Relaxed structures: In4Sb3P

Superlattices of In4Sb3P and Ga4Sb3P were built with (001) interfaces. Each has n planes of In and then n of Ga, and n was varied. Indices refer to the conventional cell of the ordered crystal (P-43m). Each stands free: its atoms and lattice relaxed, so the two kinds of layer share one in-plane lattice. The two pure crystals are given unstrained, in the same structure.

In2Ga2Sb3P (Cmm2), 1 + 1 superlattice, relaxed in LDA:
{"group": "Cmm2", "cell": {"a": 8.559, "b": 8.625, "c": 6.117}, "sites": [["Ga", "4d", 0.2356, 0, 0.9875], ["In", "4e", 0, 0.2371, 0.5142], ["P", "2a", 0, 0, 0.7679], ["Sb", "2b", 0, 0.5, 0.767], ["Sb", "4c", 0.25, 0.25, 0.2308]]}

In2Ga2Sb3P (P-42m), 2 + 2 superlattice, relaxed in LDA:
{"group": "P-42m", "cell": {"a": 6.076, "c": 12.238}, "sites": [["Ga", "4n", 0.2361, 0.2361, 0.6231], ["In", "4n", 0.2366, 0.2366, 0.1401], ["P", "2g", 0, 0, 0.2682], ["Sb", "2e", 0, 0.5, 0], ["Sb", "2f", 0, 0.5, 0.5], ["Sb", "2h", 0.5, 0.5, 0.2669]]}

Ga4Sb3P (P-43m), relaxed in LDA:
{"group": "P-43m", "cell": {"a": 5.883}, "sites": [["Ga", "4e", 0.264, 0.264, 0.736], ["P", "1b", 0.5, 0.5, 0.5], ["Sb", "3d", 0, 0, 0.5]]}
